Crystal record: HfZr3Si4 (Pmm2)

HfZr3Si4 was derived from HfTi3Si4 (Pmm2; itself made from TiSi by substitution) by replacing Ti by Zr.

VASP relaxed the cell in PBE, with PBE PAW potentials (Si, Zr_sv, Hf_pv), a 450 eV cutoff, Gaussian smearing of 0.1 eV. A copy was also relaxed with the machine-learned potential PET-MAD-S 1.6.

Computing times, on virtual CPUs of a shared server
Method | k-points | One run
PBE (VASP) | 11×5×9 | 3.5 min on 1 CPU
PET-MAD-S 1.6 | n/a | under 1 s on 1 CPU
One run is the wall time to compute the 8-atom cell from scratch, at fixed geometry with those k-points, plus any analysis of its bands, orbitals and charges, which differs between methods.

A machine-learned potential finds that this structure, once disturbed, distorts and gains at least 366 meV per atom. The density of states is a broadened average over interpolated bands, and can be 20% or more from the value at the Fermi level itself.

The crystal is orthorhombic (Pmm2). Its primitive cell in fractional coordinates:
a, b, c = 3.921, 7.555, 4.909 Å; α, β, γ = 90°, 90°, 90°
Si 0 0.7519 0.5409
Si 0 0.2481 0.5409
Si 0.5 0.2498 0.0622
Si 0.5 0.7502 0.0622
Zr 0 0.5 0.0884
Zr 0.5 0.5 0.5895
Zr 0 0 0.0098
Hf 0.5 0 0.5122

At 0 K, PET-MAD-S 1.6 finds it unstable, with imaginary vibration at the zone centre (down to 69i cm⁻¹).

Property | PBE | PET-MAD-S 1.6
Formation energy (eV/atom) | −0.540 | −0.542
Volume per atom (Å³) | 18.18 | 18.27
Density of states at E_F (states/eV per atom) | 0.42 | n/a

It has no band gap in PBE.